Computed properties of MgHg2ZnTeS3 (Cm)

MgHg2ZnTeS3 was derived from CdHg2ZnS4 (I-42m) by replacing Cd by Mg, then replacing 25% of the S by Te in an ordered pattern.

How was it computed?
Structure relaxed by HSE06 in a DFT program. Relaxed separately: r2SCAN and the machine-learned potential PET-OMat-S.

Computing times, on virtual CPUs of a shared Intel Xeon server
Method | k-points | One run
HSE06 | 3×3×3 | 3.2 min on 1 CPU
r2SCAN | 6×6×6 | 2.5 min on 2 CPUs
DD-r2SCANH | 4×4×4 | 3.4 min on 2 CPUs
PET-OMat-S | n/a | under 1 s on 1 CPU
One run is the wall time to compute the 8-atom cell from scratch, at fixed geometry with those k-points, plus any analysis of its bands, orbitals and charges, which differs between methods. One run of DD-r2SCANH leaves out the run for its permittivity. Semilocal runs correct the energies, forces and stresses of HSE06 for a coarse k-mesh, and a single run's time leaves them out.

Spin-orbit coupling is left out of the properties listed below, though the crystal holds Hg and Te. The formation energy's elemental references include the S8 molecule. The HSE06 k-mesh is coarse, which can put its gap about 0.05 eV off.

Where are the atoms?
The crystal is monoclinic (Cm). Its primitive cell in extended XYZ format, in Å:
8
Lattice="-2.9914 2.9914 5.8716 2.9639 -2.9639 5.844 2.9591 2.9316 -5.8578" pbc="T T T"
Te 1.439 -1.439 4.512
S 1.509 1.534 1.344
S -1.464 1.464 4.512
S 1.398 1.45 7.202
Zn -0.137 0.137 5.927
Mg -2.847 2.847 5.988
Hg 3.031 0.065 2.831
Hg -0.097 2.892 2.845

What does the calculation predict?
Property | HSE06 | r2SCAN | PET-OMat-S
Band gap (eV) | 1.43 | 0.92 | n/a
Formation energy (eV/atom) | −0.674 | −0.675 | −0.537
Volume per atom (Å³) | 25.69 | 25.61 | 26.44
Bulk modulus (GPa) | n/a | n/a | 48
Harmonic-mean electron mass (m_e) | n/a | 0.120 | n/a
Harmonic-mean hole mass (m_e) | n/a | 0.29 | n/a

In HSE06 the gap is direct. PBEsol in a DFT program disagrees on the band gap, giving 0.52 eV.

What is known of its stability?
At 0 K, HSE06 finds no imaginary vibration at the zone centre. Its HSE06 energy of mixing from MgHg2ZnS4 and MgHg2ZnTe4 in the I-42m structure is +25 meV/atom.